Relaxed structures: MnZnS2

In MnZnS2, the spins of the Mn atoms were started parallel, alternating in sign from one plane of Mn to the next, or absent. Indices refer to the conventional cell of the ordered crystal (P3m1). On the hexagonal axes of the simpler crystal in which Mn and Zn aren't told apart, (0001) is of the type {0001}, (10-10) is of the type {10-10} and (10-11) is of the type {10-11}. The atoms, the lattice and the sizes of the moments relaxed in each state.

MnZnS2 (P3m1), spins ferromagnetic, relaxed in r2SCAN (VASP):
{"group": "P3m1", "cell": {"a": 3.885, "c": 6.393}, "sites": [["Mn", "1a", 0, 0, 0.4963], ["S", "1a", 0, 0, 0.1179], ["S", "1c", "2/3", "1/3", 0.6344], ["Zn", "1c", "2/3", "1/3", 0.9995]]}

MnZnS2 (P3m1), spins ferromagnetic, relaxed in PBEsol (VASP):
{"group": "P3m1", "cell": {"a": 3.846, "c": 6.316}, "sites": [["Mn", "1a", 0, 0, 0.4956], ["S", "1a", 0, 0, 0.1202], ["S", "1c", "2/3", "1/3", 0.6323], ["Zn", "1c", "2/3", "1/3", 0.9998]]}

MnZnS2 (P3m1), spins ferromagnetic, relaxed in SCAN (GPAW):
{"group": "P3m1", "cell": {"a": 3.87, "c": 6.372}, "sites": [["Mn", "1a", 0, 0, 0.4957], ["S", "1a", 0, 0, 0.1177], ["S", "1c", "2/3", "1/3", 0.6348], ["Zn", "1c", "2/3", "1/3", 0.9998]]}

MnZnS2 (P3m1), spins alternating (0001) planes, relaxed in r2SCAN (VASP):
{"group": "P3m1", "cell": {"a": 3.885, "c": 6.385}, "sites": [["Mn", "1a", 0, 0, 0.5038], ["S", "1a", 0, 0, 0.8819], ["S", "1b", "1/3", "2/3", 0.3658], ["Zn", "1b", "1/3", "2/3", 0.0005]]}

MnZnS2 (P3m1), spins alternating (0001) planes, relaxed in PBEsol (VASP):
{"group": "P3m1", "cell": {"a": 3.844, "c": 6.298}, "sites": [["Mn", "1a", 0, 0, 0.4955], ["S", "1a", 0, 0, 0.1208], ["S", "1b", "1/3", "2/3", 0.6318], ["Zn", "1b", "1/3", "2/3", 0.9999]]}

MnZnS2 (started in P3m1), spins alternating (10-10) planes, relaxed in r2SCAN (VASP):
{"group": "Cm", "cell": {"a": 6.641, "b": 3.866, "c": 6.397, "beta": 90.32}, "sites": [["Mn", "2a", 0.4997, 0.5, 0.4974], ["S", "2a", 0.0005, 0, 0.1193], ["S", "2a", 0.3318, 0, 0.6328], ["Zn", "2a", 0.3346, 0, 0.9985]]}

MnZnS2 (started in P3m1), spins alternating (10-10) planes, relaxed in PBEsol (VASP):
{"group": "Cm", "cell": {"a": 6.485, "b": 3.808, "c": 6.331, "beta": 90.5}, "sites": [["Mn", "2a", 0.0026, 0, 0.4971], ["S", "2a", 0.3336, 0, 0.6296], ["S", "2a", 0.498, 0.5, 0.1236], ["Zn", "2a", 0.3325, 0, 0.9976]]}

MnZnS2 (started in P3m1), spins alternating (10-11) planes, relaxed in r2SCAN (VASP):
{"group": "Cm", "cell": {"a": 6.637, "b": 3.871, "c": 6.395, "beta": 90.31}, "sites": [["Mn", "2a", 0.0027, 0, 0.4975], ["S", "2a", 0.335, 0, 0.6327], ["S", "2a", 0.4977, 0.5, 0.119], ["Zn", "2a", 0.3312, 0, 0.9987]]}

MnZnS2 (started in P3m1), spins alternating (10-11) planes, relaxed in PBEsol (VASP):
{"group": "Cm", "cell": {"a": 6.482, "b": 3.812, "c": 6.329, "beta": 90.68}, "sites": [["Mn", "2a", 0.4976, 0.5, 0.5026], ["S", "2a", 0.0023, 0, 0.8767], ["S", "2a", 0.1655, 0.5, 0.3704], ["Zn", "2a", 0.1679, 0.5, 0.0023]]}

MnZnS2 (P3m1), no spin, relaxed in r2SCAN (VASP):
{"group": "P3m1", "cell": {"a": 3.658, "c": 6.036}, "sites": [["Mn", "1a", 0, 0, 0.5106], ["S", "1a", 0, 0, 0.1401], ["S", "1c", "2/3", "1/3", 0.6032], ["Zn", "1c", "2/3", "1/3", 0.994]]}

MnZnS2 (P3m1), no spin, relaxed in PBEsol (VASP):
{"group": "P3m1", "cell": {"a": 3.618, "c": 5.974}, "sites": [["Mn", "1a", 0, 0, 0.5136], ["S", "1a", 0, 0, 0.1437], ["S", "1c", "2/3", "1/3", 0.6002], ["Zn", "1c", "2/3", "1/3", 0.9905]]}

MnZnS2 (P3m1), no spin, relaxed in SCAN (GPAW):
{"group": "P3m1", "cell": {"a": 3.657, "c": 6.039}, "sites": [["Mn", "1a", 0, 0, 0.5096], ["S", "1a", 0, 0, 0.1387], ["S", "1c", "2/3", "1/3", 0.6052], ["Zn", "1c", "2/3", "1/3", 0.9945]]}
